Computed properties of RhCu3Ag2 (Amm2)

This crystal was derived from RhCo3Ag2 (Amm2; itself made from Co by substitution) by replacing Co by Cu.

How was it computed?
Structure relaxed by r2SCAN in a DFT program. Relaxed separately: the hybrid HSE06, PBEsol and the machine-learned potential PET-OMat-S.

Computing times, on virtual CPUs of a shared AMD EPYC server
Method | k-points | One run
r2SCAN | 9×9×9 | 2.4 min on 1 CPU
PBEsol | 9×9×9 | 78 s on 1 CPU
r2SCAN+rVV10 | 9×9×9 | 84 s on 1 CPU
HISS | 7×7×7 | 2.5 min on 4 CPUs
HSE06 | 7×7×7 | 2.4 min on 6 CPUs
PET-OMat-S | n/a | under 1 s on 1 CPU
PBEsol+DMFT (w2dynamics) | 10×10×10 | not given
One run is the wall time to compute the 6-atom cell from scratch, at fixed geometry with those k-points, plus any analysis of its bands, orbitals and charges, which differs between methods. DMFT's k-points and times are for primitive cells, which can have fewer atoms, and one run covers its bands and all the iterations of its loop.

HSE06 tends to make a metal's bands too wide and its moments too large, so a GGA is often nearer to measurement. The density of states is a broadened average over interpolated bands, and can be 20% or more from the value at the Fermi level itself.

What does the calculation predict?
Method | Formation energy (eV/atom) | Volume per atom (Å³) | Bulk modulus (GPa) | Density of states at E_F (states/eV per atom)
r2SCAN | 0.136 | 13.85 | n/a | 0.34
HSE06 | 0.105 | 14.19 | n/a | 0.24
PBEsol | 0.140 | 13.57 | n/a | 0.38
PET-OMat-S | 0.122 | 14.24 | 134 | n/a

It has no band gap in r2SCAN. It has none in HISS or HSE06 either. Dynamical mean-field theory (PBEsol+DMFT in w2dynamics; U = 4.5 eV and J = 0.67 eV on Rh d) describes the paramagnet at 600 K. Such results depend on U and J. The paramagnet is a Fermi liquid. It has a mass enhancement of 1.1 and no large unscreened d moment.

What is known of its stability?
At 0 K, PET-OMat-S finds no imaginary vibration in a supercell of 48 atoms. In r2SCAN it is unstable against its elements.

Where are the atoms?
data_RhCu3Ag2
_symmetry_space_group_name_H-M 'Amm2'
_symmetry_Int_Tables_number 38
_cell_length_a 4.424
_cell_length_b 7.954
_cell_length_c 4.722
_cell_angle_alpha 90
_cell_angle_beta 90
_cell_angle_gamma 90
loop_
_atom_site_label
_atom_site_fract_x
_atom_site_fract_y
_atom_site_fract_z
Cu1 0 0.1612 0.1717
Cu2 0.5 0 0.9889
Rh1 0 0 0.6951
Ag1 0.5 0.169 0.4863